Relaxed structures: Y2GaTe

In Y2GaTe, one Ga atom in 10 was replaced by Al or Si. All runs used one cell of 40 atoms, in which the atoms and the lattice relaxed.

Y2GaTe (C2/c), relaxed in r2SCAN:
{"group": "C2/c", "cell": {"a": 4.366, "b": 23.29, "c": 4.174, "beta": 90.01}, "sites": [["Ga", "4e", 0, 0.4627, 0.75], ["Te", "4e", 0, 0.1937, 0.75], ["Y", "4e", 0, 0.0612, 0.75], ["Y", "4e", 0, 0.3336, 0.75]]}

Y2GaTe (started in C2/c), relaxed in PBEsol:
{"group": "Cmcm", "cell": {"a": 4.31, "b": 23.002, "c": 4.112}, "sites": [["Ga", "4c", 0, 0.4627, 0.75], ["Te", "4c", 0, 0.195, 0.75], ["Y", "4c", 0, 0.0622, 0.75], ["Y", "4c", 0, 0.3331, 0.75]]}

Y2GaTe (C2/c), relaxed in HSE06:
{"group": "C2/c", "cell": {"a": 4.362, "b": 23.228, "c": 4.166, "beta": 90.01}, "sites": [["Ga", "4e", 0, 0.4626, 0.75], ["Te", "4e", 0, 0.1945, 0.75], ["Y", "4e", 0, 0.0619, 0.75], ["Y", "4e", 0, 0.3332, 0.75]]}

Al substituting for Ga in Y2GaTe (C2/c), 1 in 10, relaxed in r2SCAN:
40
Lattice="-4.3717 0 -8.3516 8.742 0 -4.1751 -2.1858 -11.6555 -4.1758" pbc="T T T"
Y 2.203 -10.223 -15.657
Ga -0.001 -10.786 -13.579
Y -0.001 -7.775 -13.571
Y -2.184 -10.228 -11.486
Y 2.185 -10.231 -11.483
Te 2.185 -7.15 -11.483
Te -2.184 -7.142 -11.484
Y 2.185 -3.907 -11.483
Al 2.185 -0.836 -11.483
Ga -4.367 -10.781 -9.394
Ga -0.006 -10.781 -9.396
Ga 4.371 -10.786 -9.387
Y -4.371 -7.777 -9.399
Y -0.002 -7.777 -9.391
Y 4.371 -7.775 -9.395
Te -4.367 -4.521 -9.396
Te -0.006 -4.521 -9.395
Te 4.375 -4.52 -9.392
Y -0.023 -1.433 -9.379
Y 4.389 -1.433 -9.371
Y -2.188 -10.228 -7.304
Y 2.167 -10.223 -7.309
Te -2.188 -7.142 -7.307
Te 2.185 -7.137 -7.308
Te 6.556 -7.137 -7.307
Y -2.185 -3.878 -7.305
Y 2.182 -3.875 -7.312
Y 6.559 -3.875 -7.302
Ga -2.188 -0.871 -7.3
Ga 2.179 -0.866 -7.314
Ga 6.562 -0.866 -7.3
Ga 0 -10.783 -5.22
Y 0 -7.777 -5.22
Te 0 -4.514 -5.22
Te 4.366 -4.52 -5.222
Y 0 -1.425 -5.22
Y 4.353 -1.433 -5.243
Y 2.184 -3.878 -3.134
Ga 2.187 -0.871 -3.139
Y 0.022 -1.433 -1.06

Al substituting for Ga in Y2GaTe (C2/c), 1 in 10, relaxed in PBEsol:
40
Lattice="-4.3165 0 -8.2288 8.6324 0 -4.1141 -2.1582 -11.5108 -4.1144" pbc="T T T"
Y 2.173 -10.072 -15.427
Ga -0.001 -10.649 -13.377
Y -0.001 -7.663 -13.372
Y -2.156 -10.077 -11.318
Y 2.158 -10.081 -11.314
Te -2.156 -7.024 -11.315
Te 2.158 -7.037 -11.314
Y 2.158 -3.88 -11.314
Al 2.158 -0.834 -11.314
Ga -4.311 -10.647 -9.257
Ga -0.005 -10.647 -9.258
Ga 4.317 -10.649 -9.252
Y -4.315 -7.665 -9.26
Y -0.002 -7.665 -9.255
Y 4.316 -7.663 -9.257
Te -4.311 -4.492 -9.257
Te -0.006 -4.492 -9.257
Te 4.32 -4.491 -9.253
Y -0.025 -1.438 -9.237
Y 4.334 -1.438 -9.229
Y -2.16 -10.077 -7.197
Y 2.143 -10.072 -7.202
Te -2.16 -7.024 -7.199
Te 2.157 -7.02 -7.201
Te 6.475 -7.02 -7.199
Y -2.158 -3.845 -7.197
Y 2.154 -3.842 -7.205
Y 6.478 -3.842 -7.195
Ga -2.164 -0.859 -7.192
Ga 2.15 -0.855 -7.207
Ga 6.482 -0.855 -7.193
Y 4.298 -1.438 -5.171
Ga 0 -10.648 -5.143
Y 0 -7.665 -5.143
Te 0 -4.486 -5.143
Te 4.312 -4.491 -5.147
Y 0 -1.431 -5.143
Y 2.158 -3.845 -3.089
Ga 2.164 -0.859 -3.094
Y 0.024 -1.438 -1.049

Al substituting for Ga in Y2GaTe (C2/c), 1 in 10, relaxed in HSE06:
40
Lattice="-4.3704 0 -8.3351 8.7396 0 -4.1669 -2.1852 -11.6203 -4.1676" pbc="T T T"
Y 2.198 -10.178 -15.626
Ga -0.001 -10.752 -13.551
Y -0.001 -7.737 -13.545
Y -2.183 -10.182 -11.463
Y 2.184 -10.185 -11.46
Te -2.183 -7.103 -11.461
Te 2.184 -7.111 -11.46
Y 2.184 -3.906 -11.46
Al 2.184 -0.84 -11.46
Ga 4.37 -10.752 -9.369
Ga -4.366 -10.746 -9.376
Ga -0.005 -10.746 -9.377
Y -4.369 -7.74 -9.382
Y -0.002 -7.74 -9.372
Y 4.369 -7.737 -9.376
Te -4.366 -4.524 -9.377
Te -0.005 -4.524 -9.377
Te 4.374 -4.523 -9.373
Y -0.021 -1.444 -9.362
Y 4.385 -1.443 -9.355
Y -2.188 -10.182 -7.29
Y 2.17 -10.178 -7.294
Te -2.188 -7.103 -7.292
Te 2.184 -7.099 -7.293
Te 6.555 -7.099 -7.292
Y -2.184 -3.879 -7.291
Y 2.182 -3.876 -7.298
Y 6.557 -3.876 -7.287
Ga -2.188 -0.869 -7.287
Ga 2.179 -0.864 -7.299
Ga 6.56 -0.864 -7.286
Ga 0 -10.749 -5.209
Y 0 -7.74 -5.209
Te 0 -4.518 -5.209
Te 4.365 -4.523 -5.212
Y 0 -1.436 -5.209
Y 4.354 -1.443 -5.23
Y 2.184 -3.879 -3.128
Ga 2.187 -0.869 -3.132
Y 0.02 -1.444 -1.056

Si substituting for Ga in Y2GaTe (C2/c), 1 in 10, relaxed in r2SCAN:
40
Lattice="-4.3542 0 -8.3222 8.7071 0 -4.1604 -2.1771 -11.6626 -4.1611" pbc="T T T"
Y 2.169 -10.234 -15.602
Ga -0.001 -10.788 -13.521
Y 0.002 -7.795 -13.526
Y -2.182 -10.241 -11.447
Y 2.176 -10.24 -11.442
Te -2.179 -7.147 -11.442
Te 2.176 -7.137 -11.442
Y 2.176 -3.806 -11.442
Si 2.176 -0.841 -11.442
Ga -4.357 -10.801 -9.359
Ga 0.002 -10.801 -9.366
Ga 4.353 -10.788 -9.364
Y -4.355 -7.799 -9.356
Y 0 -7.799 -9.369
Y 4.35 -7.795 -9.359
Te -4.364 -4.518 -9.362
Te 0.009 -4.518 -9.363
Te 4.347 -4.518 -9.368
Y 0.02 -1.43 -9.385
Y 4.333 -1.43 -9.389
Y -2.173 -10.241 -7.278
Y 2.183 -10.234 -7.283
Te -2.175 -7.147 -7.283
Te 2.176 -7.145 -7.282
Te 6.531 -7.145 -7.281
Y -2.181 -3.874 -7.288
Y 2.183 -3.874 -7.28
Y 6.524 -3.874 -7.283
Ga -2.177 -0.876 -7.289
Ga 2.182 -0.878 -7.275
Ga 6.524 -0.878 -7.288
Ga 0 -10.793 -5.201
Y 0 -7.79 -5.201
Te 0 -4.519 -5.201
Te 4.359 -4.518 -5.195
Y 0 -1.432 -5.201
Y 4.373 -1.43 -5.174
Y 2.18 -3.874 -3.115
Ga 2.176 -0.876 -3.114
Y -0.02 -1.43 -1.018

Si substituting for Ga in Y2GaTe (C2/c), 1 in 10, relaxed in PBEsol:
40
Lattice="-4.2984 0 -8.2062 8.5958 0 -4.1026 -2.1492 -11.5084 -4.1031" pbc="T T T"
Y 2.142 -10.077 -15.386
Ga 0 -10.65 -13.335
Y 0.002 -7.676 -13.335
Y -2.153 -10.083 -11.287
Y 2.148 -10.08 -11.283
Te -2.152 -7.024 -11.282
Te 2.148 -7.008 -11.283
Y 2.148 -3.772 -11.283
Si 2.148 -0.822 -11.283
Y 0.022 -1.433 -9.257
Y 4.278 -1.433 -9.262
Ga -4.302 -10.658 -9.229
Ga 0.003 -10.658 -9.235
Ga 4.297 -10.65 -9.231
Y -4.3 -7.68 -9.226
Y 0.001 -7.68 -9.238
Y 4.295 -7.676 -9.231
Te -4.309 -4.488 -9.231
Te 0.01 -4.488 -9.233
Te 4.292 -4.487 -9.239
Y -2.146 -10.083 -7.177
Y 2.155 -10.077 -7.181
Te -2.147 -7.024 -7.182
Te 2.15 -7.023 -7.18
Te 6.446 -7.023 -7.18
Y -2.151 -3.839 -7.186
Y 2.155 -3.838 -7.178
Y 6.44 -3.838 -7.182
Ga -2.146 -0.864 -7.189
Ga 2.156 -0.866 -7.175
Ga 6.439 -0.866 -7.185
Ga 0 -10.651 -5.129
Y 0 -7.672 -5.129
Te 0 -4.489 -5.129
Te 4.304 -4.487 -5.121
Y 0 -1.436 -5.129
Y 4.317 -1.433 -5.098
Y 2.151 -3.839 -3.071
Ga 2.145 -0.864 -3.068
Y -0.022 -1.433 -1.001

Si substituting for Ga in Y2GaTe (C2/c), 1 in 10, relaxed in HSE06:
40
Lattice="-4.3521 0 -8.3015 8.7028 0 -4.15 -2.1761 -11.6295 -4.1508" pbc="T T T"
Y 2.165 -10.191 -15.564
Ga 0 -10.756 -13.486
Y 0.002 -7.76 -13.492
Y -2.183 -10.198 -11.418
Y 2.175 -10.195 -11.414
Te -2.179 -7.109 -11.413
Te 2.175 -7.095 -11.414
Y 2.175 -3.804 -11.414
Si 2.175 -0.841 -11.414
Y 0.025 -1.439 -9.365
Y 4.327 -1.44 -9.372
Ga -4.356 -10.77 -9.335
Ga 0.003 -10.77 -9.343
Ga 4.35 -10.756 -9.343
Y -4.354 -7.764 -9.332
Y 0.001 -7.764 -9.346
Y 4.348 -7.76 -9.336
Te -4.364 -4.522 -9.339
Te 0.012 -4.522 -9.339
Te 4.345 -4.522 -9.346
Y -2.17 -10.198 -7.26
Y 2.185 -10.191 -7.264
Te -2.174 -7.109 -7.265
Te 2.175 -7.108 -7.263
Te 6.527 -7.108 -7.263
Y -2.18 -3.876 -7.272
Y 2.184 -3.876 -7.261
Y 6.518 -3.876 -7.266
Ga -2.176 -0.877 -7.272
Ga 2.183 -0.879 -7.256
Ga 6.519 -0.879 -7.271
Ga 0 -10.759 -5.188
Y 0 -7.756 -5.188
Te 0 -4.524 -5.188
Te 4.358 -4.522 -5.181
Y 0 -1.444 -5.188
Y 4.375 -1.44 -5.155
Y 2.18 -3.876 -3.105
Ga 2.175 -0.877 -3.105
Y -0.026 -1.439 -1.011
